Relaxed structures: InAlAs2

In InAlAs2, one In atom in 6 (site 2 of 3) was replaced by Mg, Si or Ti. All runs used one cell of 24 atoms, in which the atoms and the lattice relaxed.

InAlAs2 (P1), relaxed in r2SCAN (VASP):
24
Lattice="-0.0002 -4.1485 6.8217 -0.0002 -4.1486 -6.8217 10.8036 2.0748 0.0001" pbc="T T T"
Al 4.781 -4.148 -3.401
Al 1.265 -2.075 -3.423
In 8.348 -2.073 -3.412
As 2.418 -4.15 -2.667
As 9.744 -4.147 -2.63
As 9.744 0.001 -2.63
As 5.845 -2.074 -2.489
Al 5.949 -6.222 0.003
In 2.473 -4.149 -0.014
In 9.593 -4.148 -0.019
Al 5.95 -2.073 0.003
In 2.473 -0.001 -0.014
In 9.593 0.001 -0.018
As 8.248 -6.222 0.786
As 8.248 -2.073 0.786
As 4.938 -4.148 0.927
As 4.938 0.001 0.927
As 1.217 -6.224 0.951
As 1.217 -2.075 0.951
Al 4.781 -4.148 3.421
Al 1.265 -2.075 3.398
In 8.348 -2.073 3.41
As 2.418 -4.15 4.154
As 5.845 -2.074 4.332

InAlAs2 (P1), relaxed in PBEsol (VASP):
24
Lattice="-0.0004 -4.1474 6.8103 -0.0005 -4.1474 -6.8103 10.7818 2.0749 0.0001" pbc="T T T"
Al 4.772 -4.148 -3.397
Al 1.261 -2.075 -3.413
In 8.329 -2.075 -3.405
As 2.411 -4.149 -2.656
As 9.714 -4.148 -2.623
As 9.715 -0.001 -2.623
As 5.836 -2.074 -2.492
Al 5.936 -6.219 -0.003
In 2.47 -4.146 -0.012
In 9.574 -4.144 -0.016
Al 5.937 -2.072 -0.003
In 2.47 0.001 -0.012
In 9.574 0.003 -0.016
As 8.237 -6.218 0.787
As 8.238 -2.071 0.787
As 1.216 -6.22 0.945
As 4.928 -4.145 0.921
As 1.217 -2.073 0.945
As 4.929 0.002 0.921
Al 4.772 -4.148 3.413
Al 1.261 -2.075 3.397
In 8.329 -2.075 3.406
As 2.411 -4.149 4.154
As 5.836 -2.074 4.319

Mg substituting for In (site 2 of 3) in InAlAs2 (P1), 1 in 6, relaxed in r2SCAN (VASP):
24
Lattice="-0.0065 -4.0801 6.8358 0.0056 -4.0799 -6.8357 10.8906 2.0411 -0.0097" pbc="T T T"
In 8.413 -2.067 -3.463
Al 4.822 -4.083 -3.4
Al 1.296 -2.04 -3.433
As 2.457 -4.095 -2.664
As 9.851 -4.079 -2.607
As 9.843 0 -2.636
As 5.919 -2.037 -2.493
Mg 9.726 -4.078 -0.054
Al 6.003 -6.129 0.009
In 2.499 -4.113 -0.011
Al 6.005 -2.03 0.003
In 2.492 0.034 -0.012
In 9.641 0.001 -0.024
As 8.298 -6.058 0.769
As 8.298 -2.098 0.768
As 4.957 -4.075 0.931
As 1.198 -2.041 0.929
As 4.943 -0.003 0.937
As 1.173 -6.117 0.975
Al 4.817 -4.077 3.428
Al 1.24 -2.041 3.376
In 8.41 -2.012 3.372
As 2.452 -4.066 4.171
As 5.919 -2.043 4.347

Mg substituting for In (site 2 of 3) in InAlAs2 (P1), 1 in 6, relaxed in PBEsol (VASP):
24
Lattice="-0.0059 -4.073 6.8283 0.0045 -4.0726 -6.8282 10.8816 2.0382 -0.0083" pbc="T T T"
In 8.405 -2.062 -3.46
Al 4.819 -4.076 -3.394
Al 1.296 -2.037 -3.417
As 2.455 -4.092 -2.651
As 9.836 -4.071 -2.607
As 9.827 0.001 -2.63
As 5.922 -2.032 -2.495
Mg 9.727 -4.071 -0.055
Al 5.993 -6.12 0.007
In 2.5 -4.107 -0.007
Al 5.999 -2.024 -0.001
In 2.49 0.036 -0.009
In 9.628 0.002 -0.021
As 8.291 -6.044 0.77
As 8.293 -2.097 0.77
As 4.95 -4.066 0.928
As 1.194 -2.037 0.916
As 4.932 -0.005 0.938
As 1.177 -6.105 0.98
Al 4.813 -4.069 3.423
Al 1.237 -2.037 3.367
In 8.403 -2.008 3.368
As 2.451 -4.055 4.175
As 5.924 -2.04 4.339

Si substituting for In (site 2 of 3) in InAlAs2 (P1), 1 in 6, relaxed in r2SCAN (VASP):
24
Lattice="0.0084 -4.1606 6.7647 0.0037 -4.1598 -6.7643 10.6709 2.0645 0.0037" pbc="T T T"
Al 1.21 -2.079 -3.45
Al 4.745 -4.159 -3.391
In 8.26 -2.093 -3.351
As 2.38 -4.136 -2.687
As 9.615 -0.009 -2.593
As 5.765 -2.087 -2.472
As 9.61 -4.173 -2.407
Al 5.937 -6.211 -0.015
In 2.386 -4.159 -0.04
Si 9.447 -4.173 0.002
Al 5.908 -2.129 0.002
In 2.443 -0.008 -0.005
In 9.497 -0.007 -0.004
As 8.285 -6.131 0.746
As 8.269 -2.212 0.731
As 1.025 -6.251 0.847
As 4.856 -4.188 0.91
As 4.962 0.004 0.896
As 1.215 -2.083 1.008
Al 4.724 -4.173 3.393
In 8.261 -2.093 3.396
Al 1.254 -2.089 3.45
As 2.374 -4.19 4.105
As 5.763 -2.083 4.278

Si substituting for In (site 2 of 3) in InAlAs2 (P1), 1 in 6, relaxed in PBEsol (VASP):
24
Lattice="0.0102 -4.1572 6.7591 -0.0023 -4.1475 -6.7531 10.6651 2.0659 0.0085" pbc="T T T"
Al 4.737 -4.147 -3.386
Al 1.209 -2.072 -3.449
In 8.245 -2.082 -3.339
As 2.375 -4.121 -2.673
As 9.603 -0.004 -2.586
As 5.758 -2.078 -2.47
As 9.585 -4.16 -2.395
Al 5.928 -6.193 -0.015
Si 9.447 -4.165 0.013
In 2.381 -4.142 -0.034
Al 5.9 -2.13 0.002
In 2.451 -0.011 0.002
In 9.505 -0.001 -0.002
As 8.263 -2.203 0.736
As 1.033 -6.238 0.839
As 8.273 -6.118 0.76
As 4.843 -4.179 0.912
As 4.963 0.006 0.891
As 1.215 -2.072 1.02
Al 4.721 -4.163 3.394
In 8.253 -2.094 3.395
Al 1.25 -2.086 3.469
As 2.373 -4.186 4.115
As 5.764 -2.077 4.269

Ti substituting for In (site 2 of 3) in InAlAs2 (P1), 1 in 6, spin-polarized, relaxed in r2SCAN (GPAW) (doubtful):
24
Lattice="-0.0108 -4.1193 6.7972 0.0096 -4.1199 -6.7976 10.8197 2.0614 -0.0161" pbc="T T T"
Al 4.796 -4.12 -3.393
Al 1.271 -2.06 -3.44
In 8.38 -2.082 -3.412
As 2.431 -4.116 -2.67
As 9.766 0.001 -2.643
As 9.78 -4.119 -2.519
As 5.876 -2.058 -2.495
Al 5.957 -6.182 -0.006
In 2.464 -4.115 -0.023
Ti 9.617 -4.119 0.006
Al 5.96 -2.056 -0.006
In 2.467 -0.002 -0.022
In 9.598 0.003 -0.042
As 8.276 -6.11 0.753
As 8.279 -2.125 0.753
As 1.159 -6.178 0.9
As 4.925 -4.119 0.907
As 4.928 0 0.914
As 1.196 -2.057 0.951
Al 4.787 -4.119 3.396
Al 1.248 -2.06 3.394
In 8.368 -2.036 3.385
As 2.424 -4.124 4.128
As 5.865 -2.061 4.303

Ti substituting for In (site 2 of 3) in InAlAs2 (P1), 1 in 6, spin-polarized, relaxed in PBEsol (VASP):
24
Lattice="-0.0015 -4.1177 6.7813 0.0022 -4.1188 -6.782 10.7801 2.0582 -0.0028" pbc="T T T"
Al 4.778 -4.121 -3.376
Al 1.267 -2.061 -3.424
In 8.344 -2.082 -3.406
As 2.418 -4.119 -2.654
As 9.726 -0.002 -2.628
As 9.723 -4.124 -2.471
As 5.85 -2.056 -2.488
Al 5.944 -6.176 -0.003
In 2.451 -4.115 -0.015
Ti 9.59 -4.114 0.022
Al 5.934 -2.058 -0.004
In 2.462 -0.005 -0.013
In 9.558 0.003 -0.029
As 8.272 -6.084 0.738
As 8.264 -2.146 0.734
As 1.137 -6.181 0.903
As 4.908 -4.12 0.911
As 4.921 0.004 0.92
As 1.194 -2.058 0.959
Al 4.773 -4.117 3.395
Al 1.24 -2.06 3.405
In 8.344 -2.042 3.37
As 2.416 -4.122 4.129
As 5.853 -2.063 4.294
